Relaxed structures: Zr4WC5

Biaxial strain was applied to Zr4WC5 in the (0001) plane. Positive strain is tensile. Indices refer to the conventional cell of the ordered crystal (R-3m). On the cubic axes of the simpler crystal in which Zr and W aren't told apart, (0001) is of the type {111}. The atoms and the rest of the lattice relaxed, so that the only stress is the imposed one.

Zr4WC5 (R-3m), relaxed in vdW-DF-C09 (SIESTA):
{"group": "R-3m", "cell": {"a": 3.258, "c": 39.921}, "sites": [["C", "3a", 0, 0, 0], ["C", "6c", 0, 0, 0.1962], ["C", "6c", 0, 0, 0.4019], ["W", "3b", 0, 0, 0.5], ["Zr", "6c", 0, 0, 0.1023], ["Zr", "6c", 0, 0, 0.2993]]}

Zr4WC5 (R-3m), -1% biaxial strain in the (0001) plane, relaxed in r2SCAN (VASP):
{"group": "R-3m", "cell": {"a": 3.241, "c": 40.411}, "sites": [["C", "3a", 0, 0, 0], ["C", "6c", 0, 0, 0.1962], ["C", "6c", 0, 0, 0.4019], ["W", "3b", 0, 0, 0.5], ["Zr", "6c", 0, 0, 0.1022], ["Zr", "6c", 0, 0, 0.2993]]}

Zr4WC5 (R-3m), -1% biaxial strain in the (0001) plane, relaxed in PBEsol (VASP):
{"group": "R-3m", "cell": {"a": 3.217, "c": 40.117}, "sites": [["C", "3a", 0, 0, 0], ["C", "6c", 0, 0, 0.1963], ["C", "6c", 0, 0, 0.4019], ["W", "3b", 0, 0, 0.5], ["Zr", "6c", 0, 0, 0.1022], ["Zr", "6c", 0, 0, 0.2993]]}

Zr4WC5 (R-3m), -1% biaxial strain in the (0001) plane, relaxed in vdW-DF-C09 (SIESTA):
{"group": "R-3m", "cell": {"a": 3.226, "c": 40.172}, "sites": [["C", "3a", 0, 0, 0], ["C", "6c", 0, 0, 0.1963], ["C", "6c", 0, 0, 0.4018], ["W", "3b", 0, 0, 0.5], ["Zr", "6c", 0, 0, 0.1022], ["Zr", "6c", 0, 0, 0.2993]]}

Zr4WC5 (R-3m), +1% biaxial strain in the (0001) plane, relaxed in r2SCAN (VASP):
{"group": "R-3m", "cell": {"a": 3.306, "c": 39.937}, "sites": [["C", "3a", 0, 0, 0], ["C", "6c", 0, 0, 0.196], ["C", "6c", 0, 0, 0.402], ["W", "3b", 0, 0, 0.5], ["Zr", "6c", 0, 0, 0.1025], ["Zr", "6c", 0, 0, 0.2992]]}

Zr4WC5 (R-3m), +1% biaxial strain in the (0001) plane, relaxed in PBEsol (VASP):
{"group": "R-3m", "cell": {"a": 3.282, "c": 39.59}, "sites": [["C", "3a", 0, 0, 0], ["C", "6c", 0, 0, 0.196], ["C", "6c", 0, 0, 0.4019], ["W", "3b", 0, 0, 0.5], ["Zr", "6c", 0, 0, 0.1025], ["Zr", "6c", 0, 0, 0.2992]]}

Zr4WC5 (R-3m), +1% biaxial strain in the (0001) plane, relaxed in vdW-DF-C09 (SIESTA):
{"group": "R-3m", "cell": {"a": 3.291, "c": 39.658}, "sites": [["C", "3a", 0, 0, 0], ["C", "6c", 0, 0, 0.1961], ["C", "6c", 0, 0, 0.4019], ["W", "3b", 0, 0, 0.5], ["Zr", "6c", 0, 0, 0.1024], ["Zr", "6c", 0, 0, 0.2992]]}

Zr4WC5 (R-3m), +2% biaxial strain in the (0001) plane, relaxed in r2SCAN (VASP):
{"group": "R-3m", "cell": {"a": 3.339, "c": 39.706}, "sites": [["C", "3a", 0, 0, 0], ["C", "6c", 0, 0, 0.1959], ["C", "6c", 0, 0, 0.402], ["W", "3b", 0, 0, 0.5], ["Zr", "6c", 0, 0, 0.1026], ["Zr", "6c", 0, 0, 0.2991]]}

Zr4WC5 (R-3m), +2% biaxial strain in the (0001) plane, relaxed in PBEsol (VASP):
{"group": "R-3m", "cell": {"a": 3.314, "c": 39.342}, "sites": [["C", "3a", 0, 0, 0], ["C", "6c", 0, 0, 0.1959], ["C", "6c", 0, 0, 0.4019], ["W", "3b", 0, 0, 0.5], ["Zr", "6c", 0, 0, 0.1026], ["Zr", "6c", 0, 0, 0.2991]]}

Zr4WC5 (R-3m), +2% biaxial strain in the (0001) plane, relaxed in vdW-DF-C09 (SIESTA):
{"group": "R-3m", "cell": {"a": 3.324, "c": 39.41}, "sites": [["C", "3a", 0, 0, 0], ["C", "6c", 0, 0, 0.196], ["C", "6c", 0, 0, 0.4019], ["W", "3b", 0, 0, 0.5], ["Zr", "6c", 0, 0, 0.1025], ["Zr", "6c", 0, 0, 0.2991]]}

Zr4WC5 (R-3m), +2% biaxial strain in the (0001) plane, other dimensions held, relaxed in r2SCAN (VASP):
{"group": "R-3m", "cell": {"a": 3.339, "c": 40.171}, "sites": [["C", "3a", 0, 0, 0], ["C", "6c", 0, 0, 0.1959], ["C", "6c", 0, 0, 0.402], ["W", "3b", 0, 0, 0.5], ["Zr", "6c", 0, 0, 0.1026], ["Zr", "6c", 0, 0, 0.2991]]}

Zr4WC5 (R-3m), +2% biaxial strain in the (0001) plane, other dimensions held, relaxed in PBEsol (VASP):
{"group": "R-3m", "cell": {"a": 3.314, "c": 39.849}, "sites": [["C", "3a", 0, 0, 0], ["C", "6c", 0, 0, 0.1958], ["C", "6c", 0, 0, 0.402], ["W", "3b", 0, 0, 0.5], ["Zr", "6c", 0, 0, 0.1026], ["Zr", "6c", 0, 0, 0.2991]]}

Zr4WC5 (R-3m), +2% biaxial strain in the (0001) plane, other dimensions held, relaxed in vdW-DF-C09 (SIESTA):
{"group": "R-3m", "cell": {"a": 3.324, "c": 39.91}, "sites": [["C", "3a", 0, 0, 0], ["C", "6c", 0, 0, 0.196], ["C", "6c", 0, 0, 0.4019], ["W", "3b", 0, 0, 0.5], ["Zr", "6c", 0, 0, 0.1025], ["Zr", "6c", 0, 0, 0.2992]]}
